NiFe3O6 (R3)

This crystal was built from TiFe3O6 (R3) by replacing Ti by Ni.

PBEsol: plane-wave DFT (VASP), gave the structure
CHGNet 0.3.0: machine-learned potential, relaxed for itself
r2SCAN: meta-GGA DFT (Quantum ESPRESSO), at the PBEsol geometry
PW91: plane-wave DFT (GPAW), at the PBEsol geometry

Computing times, on virtual CPUs of a shared server
Method | k-points | One run
PBEsol (VASP) | 7×7×7 | not given
PW91 (GPAW) | 7×7×7 | 16 min on 6 CPUs
r2SCAN (Quantum ESPRESSO) | 7×7×7 | not given
CHGNet 0.3.0 | n/a | under 1 s on 1 CPU
One run is the wall time to compute the 10-atom cell from scratch, at fixed geometry with those k-points, plus any analysis of its bands, orbitals and charges, which differs between methods.

PBEsol often misses the gap of magnetic compounds like this one. The density of states is a broadened average over interpolated bands, and can be 20% or more from the value at the Fermi level itself. Bulk NiFe3O6 was computed with parallel spins. At its relaxed geometry under PBEsol, one antiparallel start ends about 20 meV per magnetic atom higher, and no other order was tried.

data_NiFe3O6
_symmetry_space_group_name_H-M 'R3'
_symmetry_Int_Tables_number 146
_cell_length_a 4.767
_cell_length_b 4.767
_cell_length_c 13.086
_cell_angle_alpha 90
_cell_angle_beta 90
_cell_angle_gamma 120
loop_
_atom_site_label
_atom_site_fract_x
_atom_site_fract_y
_atom_site_fract_z
O1 0.3699 0.0237 0.0829
O2 0.3167 0.312 0.2524
Ni1 0 0 0.1486
Fe1 0 0 0.6522
Fe2 0 0 0.346
Fe3 0 0 0.8472

Property | Method and value
Spin moment per atom (μB) | r2SCAN gives 1.22, PW91 gives 0.54
Volume per atom (Å³) | CHGNet 0.3.0 gives 10.38
Bulk modulus (GPa) | CHGNet 0.3.0 gives 108
Density of states at E_F (states/eV per atom) | r2SCAN gives 0.37, PW91 gives 0.91

At 0 K, CHGNet 0.3.0 finds no imaginary vibration in a supercell of 80 atoms.